Trigonal SrMg2Au2Si2 from first principles

SrMg2Au2Si2 was built from SrMg2Au2Sn2 (R-3m) by replacing Sn by Si.

We optimised the atoms and lattice with plane-wave r2SCAN in our DFT code, keeping the symmetry. For comparison we relaxed it with PBEsol (our DFT code) and the machine-learned potential PET-MAD-S 1.6.

Computing times, on virtual CPUs of a shared AMD EPYC server
Method | k-points | One run
r2SCAN (our DFT code) | 9×9×9 | 60 s on 1 CPU
r2SCAN (VASP) | 9×9×9 | not given
PBEsol (our DFT code) | 9×9×9 | 43 s on 1 CPU
rSCAN (VASP) | 9×9×9 | not given
rMS-RPBEl (VASP) | 9×9×9 | not given
HSE06 (our DFT code) | 7×7×7 | 42 s on 6 CPUs
PET-MAD-S 1.6 | n/a | 1.2 s on 1 CPU
One run is the wall time to compute the 7-atom cell from scratch, at fixed geometry with those k-points, plus any analysis of its bands, orbitals and charges, which differs between methods.

The density of states is a broadened average over interpolated bands, and can be 20% or more from the value at the Fermi level itself.

The crystal is trigonal (R-3m). Its primitive cell in extended XYZ format, in Å:
7
Lattice="2.1952 3.8022 0 -2.1952 3.8022 0 0 -2.5348 8.6628" pbc="T T T"
Mg 0 0 3.513
Mg 0 5.07 5.15
Sr 0 0 0
Si 0 0 6.388
Si 0 5.07 2.275
Au 0 2.535 2.307
Au 0 2.535 6.356

Formation energy (eV/atom): r2SCAN gives −0.549, PBEsol gives −0.533, PET-MAD-S 1.6 gives −0.528
Volume per atom (Å³): r2SCAN gives 20.66, PBEsol gives 20.24, PET-MAD-S 1.6 gives 20.78
Bulk modulus (GPa): PET-MAD-S 1.6 gives 70
Density of states at E_F (states/eV per atom): r2SCAN gives 0.20, PBEsol gives 0.21

It has no band gap in r2SCAN. It has none in HSE06 either.

At 0 K, PET-MAD-S 1.6 finds no imaginary vibration in a supercell of 28 atoms.